Relaxed structures: InGaPSb

Biaxial strain was applied to InGaPSb in the (100) plane. Positive strain is tensile. Indices refer to the conventional cell of the ordered crystal (Pmm2). The atoms and the rest of the lattice relaxed, so that the only stress is the imposed one.

InGaPSb (Pmm2), -2.4% biaxial strain in the (100) plane, relaxed in PBE (VASP):
{"group": "Pmm2", "cell": {"a": 4.213, "b": 4.323, "c": 5.977}, "sites": [["Ga", "1a", 0, 0, 0.027], ["In", "1d", 0.5, 0.5, 0.4755], ["P", "1b", 0, 0.5, 0.2301], ["Sb", "1c", 0.5, 0, 0.7674]]}

InGaPSb (Pmm2), -1.2% biaxial strain in the (100) plane, relaxed in PBE (VASP):
{"group": "Pmm2", "cell": {"a": 4.264, "b": 4.286, "c": 6.05}, "sites": [["Ga", "1a", 0, 0, 0.0251], ["In", "1d", 0.5, 0.5, 0.4738], ["P", "1b", 0, 0.5, 0.232], ["Sb", "1c", 0.5, 0, 0.769]]}

InGaPSb (Pmm2), +1.2% biaxial strain in the (100) plane, relaxed in PBE (VASP):
{"group": "Pmm2", "cell": {"a": 4.225, "b": 4.368, "c": 6.197}, "sites": [["Ga", "1a", 0, 0, 0.9776], ["In", "1d", 0.5, 0.5, 0.5285], ["P", "1c", 0.5, 0, 0.7653], ["Sb", "1b", 0, 0.5, 0.2286]]}

InGaPSb (Pmm2), +2.4% biaxial strain in the (100) plane, relaxed in PBE (VASP):
{"group": "Pmm2", "cell": {"a": 4.196, "b": 4.42, "c": 6.271}, "sites": [["Ga", "1a", 0, 0, 0.9787], ["In", "1d", 0.5, 0.5, 0.5297], ["P", "1c", 0.5, 0, 0.7643], ["Sb", "1b", 0, 0.5, 0.2273]]}

InGaPSb (Pmm2), +2.4% biaxial strain in the (100) plane, other dimensions held, relaxed in PBE (VASP):
{"group": "Pmm2", "cell": {"a": 4.254, "b": 4.42, "c": 6.271}, "sites": [["Ga", "1a", 0, 0, 0.9782], ["In", "1d", 0.5, 0.5, 0.5283], ["P", "1c", 0.5, 0, 0.7649], ["Sb", "1b", 0, 0.5, 0.2286]]}
